Relaxed structures: W5Ge3

Biaxial strain was applied to W5Ge3 in the (10-10) plane. Positive strain is tensile. The atoms and the rest of the lattice relaxed, so that the only stress is the imposed one.

W5Ge3 (P63/mcm), -1% biaxial strain in the (10-10) plane, relaxed in PBEsol:
{"group": "Cmcm", "cell": {"a": 12.882, "b": 7.291, "c": 5.092}, "sites": [["Ge", "4c", 0, 0.3999, 0.25], ["Ge", "8g", 0.198, 0.1971, 0.75], ["W", "4c", 0, 0.226, 0.75], ["W", "8e", 0.1664, 0.5, 0], ["W", "8g", 0.1124, 0.1154, 0.25]]}

W5Ge3 (P63/mcm), -0.5% biaxial strain in the (10-10) plane, relaxed in PBEsol:
{"group": "Cmcm", "cell": {"a": 12.818, "b": 7.328, "c": 5.118}, "sites": [["Ge", "4c", 0, 0.3988, 0.25], ["Ge", "8g", 0.1983, 0.1978, 0.75], ["W", "4c", 0, 0.2259, 0.75], ["W", "8e", 0.1666, 0.5, 0], ["W", "8g", 0.1126, 0.1143, 0.25]]}

W5Ge3 (P63/mcm), +0.5% biaxial strain in the (10-10) plane, relaxed in PBEsol:
{"group": "Cmcm", "cell": {"a": 12.694, "b": 7.401, "c": 5.17}, "sites": [["Ge", "4c", 0, 0.3954, 0.25], ["Ge", "8g", 0.1992, 0.1996, 0.75], ["W", "4c", 0, 0.2255, 0.75], ["W", "8e", 0.1666, 0.5, 0], ["W", "8g", 0.1132, 0.111, 0.25]]}

W5Ge3 (P63/mcm), +1% biaxial strain in the (10-10) plane, relaxed in PBEsol:
{"group": "Cmcm", "cell": {"a": 12.629, "b": 7.438, "c": 5.195}, "sites": [["Ge", "4c", 0, 0.3931, 0.75], ["Ge", "8g", 0.1998, 0.2006, 0.25], ["W", "4c", 0, 0.2254, 0.25], ["W", "8e", 0.1665, 0.5, 0], ["W", "8g", 0.1135, 0.1087, 0.75]]}

W5Ge3 (P63/mcm), +1% biaxial strain in the (10-10) plane, other dimensions held, relaxed in PBEsol:
{"group": "Cmcm", "cell": {"a": 12.756, "b": 7.438, "c": 5.195}, "sites": [["Ge", "4c", 0, 0.3951, 0.75], ["Ge", "8g", 0.1992, 0.1997, 0.25], ["W", "4c", 0, 0.2244, 0.25], ["W", "8e", 0.1667, 0.5, 0], ["W", "8g", 0.1126, 0.1102, 0.75]]}
